Relaxed structures: LuThAl6

One point defect at a time was put into LuThAl6: Lu-on-Al antisite (12-fold site); B interstitial; N interstitial. The perfect cell has 24 atoms. Its lattice was held, and the atoms relaxed.

A neutral Lu-on-Al antisite (12-fold site) in LuThAl6 (P-6m2), 24-atom cell, relaxed in r2SCAN:
24
Lattice="-6.3644 0 -4.5646 3.1822 5.5118 -4.5646 3.1822 -5.5118 -4.5646" pbc="T T T"
Al -1.373 -0.727 -10.327
Al -0.02 1.734 -10.295
Al 1.355 -0.763 -10.228
Lu -3.118 -1.849 -8.224
Al -1.816 -4.714 -7.958
Lu 3.139 -1.812 -7.988
Al -0.045 -1.525 -7.967
Al -1.387 0.801 -7.988
Al 1.298 0.801 -8.009
Al 5.032 0.809 -8.012
Al -3.187 3.953 -7.984
Lu 0.042 3.625 -7.753
Al 3.211 -3.951 -5.736
Th 0.014 -3.683 -5.706
Lu -4.67 -0.979 -5.706
Al -1.511 -0.85 -5.681
Al 1.339 -0.792 -5.748
Th 3.104 1.776 -5.726
Th -3.168 1.936 -5.685
Al 1.845 4.706 -5.676
Al -0.057 1.553 -5.649
Al -0.008 -1.582 -3.453
Al -1.367 0.75 -3.4
Al 1.347 0.784 -3.427

A neutral Lu-on-Al antisite (12-fold site) in LuThAl6 (P-6m2), 24-atom cell, relaxed in PBEsol:
24
Lattice="-6.298 0 -4.577 3.149 5.4543 -4.577 3.149 -5.4543 -4.577" pbc="T T T"
Al -1.382 -0.742 -10.355
Al 1.371 -0.774 -10.258
Al -0.016 1.739 -10.325
Lu -3.09 -1.827 -8.226
Al -1.775 -4.659 -7.981
Lu 3.106 -1.793 -8.01
Al -0.039 -1.538 -7.987
Al -1.392 0.803 -8.01
Al 1.312 0.803 -8.032
Al 4.958 0.809 -8.033
Al -3.155 3.878 -8.009
Lu 0.037 3.59 -7.794
Al 3.171 -3.874 -5.751
Al 1.356 -0.801 -5.762
Th 0.014 -3.644 -5.721
Lu -4.635 -0.96 -5.721
Al -1.514 -0.855 -5.695
Al -0.048 1.568 -5.665
Th 3.076 1.76 -5.744
Th -3.135 1.91 -5.699
Al 1.791 4.645 -5.691
Al -0.002 -1.587 -3.461
Al -1.371 0.756 -3.409
Al 1.362 0.793 -3.433

A neutral B interstitial in LuThAl6 (P-6m2), 24-atom cell, relaxed in r2SCAN:
{"group": "R32", "cell": {"a": 11.024, "c": 13.694}, "sites": [["Al", "9d", 0, 0.5268, 0], ["Al", "9e", 0, 0.8076, 0.5], ["Al", "18f", 0.0007, 0.814, 0.1653], ["Al", "18f", 0.0018, 0.5262, 0.6655], ["B", "3b", 0, 0, 0.5], ["Lu", "3a", 0, 0, 0], ["Lu", "6c", 0, 0, 0.3267], ["Th", "9e", 0, 0.3339, 0.5]]}

A neutral B interstitial in LuThAl6 (P-6m2), 24-atom cell, relaxed in PBEsol:
{"group": "R32", "cell": {"a": 10.909, "c": 13.731}, "sites": [["Al", "9d", 0, 0.8059, 0], ["Al", "9e", 0, 0.5248, 0.5], ["Al", "18f", 0.0005, 0.8185, 0.3345], ["Al", "18f", 0.0021, 0.5238, 0.1653], ["B", "3a", 0, 0, 0], ["Lu", "3b", 0, 0, 0.5], ["Lu", "6c", 0, 0, 0.1715], ["Th", "9d", 0, 0.3326, 0]]}

A neutral N interstitial in LuThAl6 (P-6m2), 24-atom cell, relaxed in r2SCAN:
{"group": "R32", "cell": {"a": 11.024, "c": 13.694}, "sites": [["Al", "9d", 0, 0.1784, 0], ["Al", "9e", 0, 0.4848, 0.5], ["Al", "18f", 0.0043, 0.4792, 0.8325], ["Al", "18f", 0.0068, 0.2011, 0.665], ["Lu", "9d", 0, 0.6558, 0], ["N", "3a", 0, 0, 0], ["Th", "3b", 0, 0, 0.5], ["Th", "6c", 0, 0, 0.1774]]}

A neutral N interstitial in LuThAl6 (P-6m2), 24-atom cell, relaxed in PBEsol:
{"group": "R32", "cell": {"a": 10.909, "c": 13.731}, "sites": [["Al", "9d", 0, 0.1809, 0], ["Al", "9e", 0, 0.4871, 0.5], ["Al", "18f", 0.003, 0.4822, 0.8322], ["Al", "18f", 0.0052, 0.1961, 0.6654], ["Lu", "9d", 0, 0.6565, 0], ["N", "3a", 0, 0, 0], ["Th", "3b", 0, 0, 0.5], ["Th", "6c", 0, 0, 0.1745]]}
